HfMgAl2 (P4/mmm)

HfMgAl2 was built from HfZnAl2 (P4/mmm) by replacing Zn by Mg.

Structure relaxed by r2SCAN in our DFT code. Relaxed separately: the hybrid HSE06 (our DFT code).

Computing times, on virtual CPUs of a shared AMD EPYC server
Method | k-points | One run
r2SCAN (our DFT code) | 9×9×9 | 19 s on 1 CPU
revTPSS (VASP) | 9×9×9 | not given
HSE06 (our DFT code) | 7×7×7 | 42 s on 2 CPUs
One run is the wall time to compute the 4-atom cell from scratch, at fixed geometry with those k-points, plus any analysis of its bands, orbitals and charges, which differs between methods.

The plasma energy is the unscreened one, from the bands' slopes on the Fermi surface, which was sampled on a fine grid of its own, and not on the k-mesh. It is not the plasmon's energy, which is shifted by transitions between bands. Among metals that have been measured, Drude fits to optical data mostly come within 10% of such values for simple and noble metals. They are up to about 40% lower for transition metals and their compounds, and lower still for strongly correlated ones. The mean over directions is a root mean square. Spin-orbit coupling can matter with Hf: in tests on metals with 5d elements, it lowered the plasma energy by 5% typically and 17% at most. The resistivity is only the part that phonons cause in a perfect, ordered crystal, by the Boltzmann equation with harmonic phonons and no thermal expansion. In tests, half of 74 compounds measured 1.1 to 2 times r2SCAN's value, or 1.2 to 2.1 times PBEsol's, in part from their defects. A quarter measured more, carbides often several times as much, and a few about a third less than was computed. Spin-orbit coupling is left out, and can matter with Hf: in tests with Ta, W, Re, Ir and Pt, leaving it out put the resistivity 4 to 36% low. The mean over directions is the inverse of the mean conductivity, and is near a polycrystal's value. HSE06 tends to make a metal's bands too wide and its moments too large, so a GGA is often nearer to measurement.

data_HfMgAl2
_symmetry_space_group_name_H-M 'P4/mmm'
_symmetry_Int_Tables_number 123
_cell_length_a 4.194
_cell_length_b 4.194
_cell_length_c 4.075
_cell_angle_alpha 90
_cell_angle_beta 90
_cell_angle_gamma 90
loop_
_atom_site_label
_atom_site_fract_x
_atom_site_fract_y
_atom_site_fract_z
Al1 0 0.5 0.5
Mg1 0.5 0.5 0
Hf1 0 0 0

Method | Formation energy (eV/atom) | Volume per atom (Å³) | Resistivity from phonons at 300 K (mean over directions), in μΩ cm | Drude plasma energy (mean over directions), in eV
r2SCAN | −0.297 | 17.92 | 7.38 | 5.33
HSE06 | −0.294 | 18.04 | n/a | n/a

It has no band gap in r2SCAN. It has none in HSE06 either.

At 0 K, r2SCAN finds no imaginary vibration in a supercell of 108 atoms.